Relaxed structures: FeCu2Al4

In FeCu2Al4, one Al atom in 20 was replaced by Si or Ga. All runs used one cell of 35 atoms, in which the atoms and the lattice relaxed.

FeCu2Al4 (I4/mmm), relaxed in r2SCAN+rVV10:
{"group": "I4/mmm", "cell": {"a": 4.044, "c": 11.663}, "sites": [["Al", "8g", 0, 0.5, 0.113], ["Cu", "4e", 0, 0, 0.2395], ["Fe", "2a", 0, 0, 0]]}

Si substituting for Al in FeCu2Al4 (I4/mmm), 1 in 20, relaxed in r2SCAN:
35
Lattice="2.0256 -6.0514 -5.8364 -2.0256 6.0514 -5.8364 6.0798 2.0181 -5.8364" pbc="T T T"
Al 6.092 -0.002 -12.99
Al 4.062 2.017 -12.973
Fe 4.054 4.029 -11.659
Fe 4.05 -0.057 -11.638
Si 4.053 -2.017 -10.473
Al 6.092 -4.022 -10.365
Al 2.013 -0.011 -10.365
Al 6.082 0.004 -10.359
Al 0.002 2.018 -10.35
Al 4.052 6.051 -10.35
Al 4.048 1.992 -10.342
Al 2.027 4.035 -10.328
Cu 4.063 -3.946 -8.892
Cu 4.042 -0.087 -8.892
Cu 0 0 -8.868
Cu -0.015 4.048 -8.878
Cu 4.069 4.022 -8.878
Cu 2.079 -2.014 -8.651
Cu 6.027 -2.019 -8.651
Cu 2.012 2 -8.625
Cu 2.043 6.07 -8.625
Al 2.026 -4.026 -7.153
Al 6.079 -0.008 -7.153
Al -0.013 2.02 -7.154
Al 4.048 2.003 -7.161
Al 2.027 4.035 -7.19
Al 0.006 6.067 -7.161
Al 4.053 -2.017 -7.102
Al 2.017 0.001 -7.136
Fe 2.026 -2.011 -5.823
Fe 2.03 2.075 -5.802
Al 2.032 0.026 -4.505
Al -0.002 2.014 -4.523
Cu 0 0 -2.793
Fe 0 0 -0.011

Si substituting for Al in FeCu2Al4 (I4/mmm), 1 in 20, relaxed in PBEsol:
35
Lattice="2.0217 -6.0371 -5.8408 -2.0217 6.0371 -5.8408 6.0675 2.0132 -5.8408" pbc="T T T"
Al 6.08 -0.005 -13.001
Al 4.055 2.011 -12.982
Fe 4.046 4.018 -11.667
Fe 4.043 -0.057 -11.647
Si 4.045 -2.012 -10.471
Al 6.081 -4.012 -10.373
Al 2.008 -0.012 -10.373
Al 6.071 0.005 -10.365
Al 0.001 2.013 -10.358
Al 4.045 6.038 -10.358
Al 4.038 1.987 -10.347
Al 2.023 4.025 -10.336
Cu 4.056 -3.936 -8.899
Cu 4.033 -0.088 -8.899
Cu 0 0 -8.873
Cu -0.014 4.038 -8.884
Cu 4.06 4.012 -8.884
Cu 2.077 -2.009 -8.659
Cu 6.012 -2.015 -8.659
Cu 2.006 1.993 -8.635
Cu 2.04 6.057 -8.635
Al 2.023 -4.015 -7.16
Al 6.066 -0.008 -7.16
Al -0.013 2.018 -7.16
Al 4.039 1.998 -7.168
Al 2.023 4.025 -7.199
Al 0.006 6.052 -7.168
Al 4.045 -2.012 -7.11
Al 2.013 0.002 -7.142
Fe 2.022 -2.005 -5.826
Fe 2.025 2.07 -5.806
Al 2.029 0.026 -4.507
Al -0.003 2.008 -4.524
Cu 0 0 -2.795
Fe 0 0 -0.013

Si substituting for Al in FeCu2Al4 (I4/mmm), 1 in 20, relaxed in r2SCAN+rVV10:
35
Lattice="2.0211 -6.0384 -5.8246 -2.0211 6.0384 -5.8246 6.0664 2.0138 -5.8246" pbc="T T T"
Al 6.079 -0.003 -12.966
Al 4.054 2.012 -12.948
Fe 4.041 -0.056 -11.615
Fe 4.045 4.02 -11.636
Si 4.044 -2.012 -10.447
Al 6.078 -4.014 -10.343
Al 2.009 -0.011 -10.343
Al 6.069 0.005 -10.337
Al 0.002 2.014 -10.328
Al 4.039 1.988 -10.32
Al 2.023 4.026 -10.306
Al 4.043 6.039 -10.328
Cu 4.054 -3.94 -8.872
Cu 4.034 -0.085 -8.872
Cu -0.015 4.039 -8.858
Cu 4.06 4.013 -8.858
Cu 0 0 -8.848
Cu 2.075 -2.01 -8.635
Cu 6.013 -2.014 -8.635
Cu 2.007 1.996 -8.61
Cu 2.038 6.056 -8.61
Al 2.023 4.026 -7.176
Al 2.022 -4.017 -7.14
Al 4.044 -2.012 -7.09
Al 2.013 0.001 -7.123
Al 6.065 -0.007 -7.14
Al -0.012 2.017 -7.141
Al 4.039 1.998 -7.148
Al 0.006 6.054 -7.148
Fe 2.021 -2.007 -5.811
Fe 2.025 2.07 -5.79
Al 2.028 0.026 -4.495
Al -0.002 2.009 -4.512
Cu 0 0 -2.789
Fe 0 0 -0.01

Si substituting for Al in FeCu2Al4 (I4/mmm), 1 in 20, relaxed in HSE06:
35
Lattice="2.0196 -6.0295 -5.9148 -2.0196 6.0295 -5.9148 6.0599 2.0102 -5.9148" pbc="T T T"
Al 6.068 -0.004 -13.131
Al 4.05 2.01 -13.116
Fe 4.036 -0.06 -11.792
Fe 4.039 4.015 -11.816
Si 4.04 -2.01 -10.657
Al 6.073 -3.997 -10.534
Al 2.006 -0.023 -10.534
Al 6.063 -0.005 -10.527
Al 0.009 2.011 -10.518
Al 4.039 1.984 -10.511
Al 2.02 4.02 -10.494
Al 4.032 6.029 -10.518
Cu 4.052 -3.929 -9.031
Cu 4.028 -0.091 -9.031
Cu 0 0 -9.005
Cu -0.019 4.035 -9.017
Cu 4.059 4.004 -9.017
Cu 2.057 -2.008 -8.739
Cu 6.022 -2.011 -8.739
Cu 2.007 1.986 -8.726
Cu 2.033 6.054 -8.726
Al 2.02 4.02 -7.271
Al 2.018 -4.013 -7.218
Al 4.04 -2.01 -7.174
Al 2.009 0.001 -7.202
Al 6.062 -0.006 -7.218
Al -0.008 2.014 -7.216
Al 4.035 1.999 -7.226
Al 0.005 6.041 -7.226
Fe 2.021 -2.004 -5.901
Fe 2.024 2.07 -5.877
Al 2.021 0.026 -4.597
Al -0.003 2.015 -4.612
Cu 0 0 -2.812
Fe 0 0 -0.011

Ga substituting for Al in FeCu2Al4 (I4/mmm), 1 in 20, relaxed in r2SCAN:
35
Lattice="2.027 -6.0764 -5.8463 -2.027 6.0764 -5.8463 6.0802 2.0252 -5.8463" pbc="T T T"
Al 6.079 0.005 -13.011
Al 4.052 2.023 -13.004
Fe 4.052 -0.013 -11.694
Fe 4.056 4.052 -11.689
Al 6.088 -4.06 -10.376
Ga 4.054 -2.026 -10.378
Al 2.02 0.008 -10.376
Al 6.084 0.01 -10.371
Al -0.002 2.025 -10.371
Al 4.05 2.02 -10.378
Al 2.027 4.051 -10.369
Al 4.055 6.076 -10.371
Cu 4.058 -4.041 -8.895
Cu 0 0 -8.891
Cu 4.049 -0.01 -8.895
Cu 4.057 4.049 -8.895
Cu -0.004 4.053 -8.895
Cu 2.018 -2.022 -8.637
Cu 6.089 -2.029 -8.637
Cu 2.026 2.018 -8.648
Cu 2.027 6.083 -8.648
Al 2.027 -4.051 -7.167
Al 4.054 -2.026 -7.152
Al 2.029 0.002 -7.158
Al 6.08 -0.001 -7.167
Al 0.001 2.02 -7.164
Al 4.053 2.017 -7.17
Al 2.027 4.051 -7.185
Al 0 6.085 -7.17
Fe 2.024 -2.027 -5.843
Fe 2.028 2.038 -5.848
Al 2.03 0.005 -4.531
Al -0.003 2.015 -4.525
Cu 0 0 -2.802
Fe 0 0 -0.003

Ga substituting for Al in FeCu2Al4 (I4/mmm), 1 in 20, relaxed in PBEsol:
35
Lattice="2.0222 -6.06 -5.854 -2.0222 6.06 -5.854 6.0643 2.0193 -5.854" pbc="T T T"
Al 6.063 0.004 -13.029
Al 4.041 2.017 -13.022
Fe 4.042 -0.014 -11.71
Fe 4.045 4.041 -11.705
Al 6.071 -4.045 -10.389
Ga 4.043 -2.02 -10.389
Al 2.015 0.005 -10.389
Al 6.067 0.007 -10.384
Al -0.001 2.02 -10.384
Al 4.039 2.014 -10.39
Al 2.021 4.04 -10.381
Al 4.043 6.06 -10.384
Cu 4.048 -4.029 -8.905
Cu 0 0 -8.902
Cu 4.039 -0.011 -8.905
Cu -0.005 4.042 -8.906
Cu 4.047 4.037 -8.906
Cu 2.02 2.012 -8.661
Cu 2.022 6.067 -8.661
Cu 2.013 -2.017 -8.649
Cu 6.073 -2.024 -8.649
Al 2.022 -4.04 -7.178
Al 4.043 -2.02 -7.164
Al 2.023 0.002 -7.168
Al 6.065 -0.001 -7.178
Al 0.001 2.015 -7.175
Al 4.043 2.012 -7.181
Al 2.021 4.04 -7.193
Al -0.001 6.068 -7.181
Fe 2.019 -2.022 -5.851
Fe 2.023 2.033 -5.856
Al 2.025 0.006 -4.536
Al -0.003 2.013 -4.53
Cu 0 0 -2.807
Fe 0 0 -0.003

Ga substituting for Al in FeCu2Al4 (I4/mmm), 1 in 20, relaxed in r2SCAN+rVV10:
35
Lattice="2.0225 -6.0625 -5.8347 -2.0225 6.0625 -5.8347 6.0665 2.0205 -5.8347" pbc="T T T"
Al 6.065 0.005 -12.986
Al 4.043 2.018 -12.98
Fe 4.043 -0.014 -11.671
Fe 4.047 4.043 -11.666
Al 6.074 -4.049 -10.354
Ga 4.044 -2.021 -10.355
Al 2.015 0.007 -10.354
Al 4.041 2.015 -10.356
Al 6.07 0.009 -10.35
Al -0.001 2.021 -10.35
Al 2.022 4.042 -10.347
Al 4.045 6.062 -10.35
Cu 4.049 -4.031 -8.875
Cu 0 0 -8.871
Cu 4.04 -0.011 -8.875
Cu -0.004 4.044 -8.875
Cu 4.048 4.039 -8.875
Cu 2.014 -2.018 -8.622
Cu 6.075 -2.024 -8.622
Cu 2.021 2.014 -8.633
Cu 2.023 6.069 -8.633
Al 2.022 -4.041 -7.154
Al 6.067 -0.001 -7.154
Al 0.001 2.016 -7.152
Al 4.044 2.012 -7.157
Al 2.022 4.042 -7.171
Al 0 6.071 -7.157
Al 4.044 -2.021 -7.139
Al 2.024 0.002 -7.145
Fe 2.019 -2.023 -5.832
Fe 2.023 2.035 -5.836
Al 2.026 0.005 -4.521
Al -0.003 2.012 -4.515
Cu 0 0 -2.798
Fe 0 0 -0.003

Ga substituting for Al in FeCu2Al4 (I4/mmm), 1 in 20, relaxed in HSE06:
35
Lattice="2.0215 -6.0623 -5.916 -2.0215 6.0623 -5.916 6.0606 2.0195 -5.916" pbc="T T T"
Al 6.058 0.006 -13.137
Al 4.038 2.017 -13.133
Fe 4.038 -0.011 -11.837
Fe 4.044 4.043 -11.831
Al 6.067 -4.052 -10.527
Ga 4.041 -2.021 -10.514
Al 2.015 0.009 -10.527
Al 6.064 0.009 -10.524
Al -0.002 2.022 -10.524
Al 4.036 2.017 -10.535
Al 2.02 4.041 -10.524
Al 4.041 6.06 -10.524
Cu 4.044 -4.044 -9.017
Cu 0 0 -9.017
Cu 4.039 0.001 -9.017
Cu -0.003 4.043 -9.019
Cu 4.042 4.039 -9.019
Cu 2.009 -2.018 -8.721
Cu 6.074 -2.025 -8.721
Cu 2.021 2.016 -8.735
Cu 2.019 6.066 -8.735
Al 2.019 -4.042 -7.224
Al 4.041 -2.021 -7.212
Al 2.022 0.002 -7.217
Al 6.063 -0.001 -7.224
Al 0.002 2.013 -7.221
Al 4.041 2.012 -7.226
Al 2.02 4.041 -7.233
Al -0.001 6.07 -7.226
Fe 2.017 -2.023 -5.915
Fe 2.022 2.031 -5.921
Al 2.024 0.003 -4.619
Al -0.003 2.01 -4.608
Cu 0 0 -2.818
Fe 0 0 -0.001
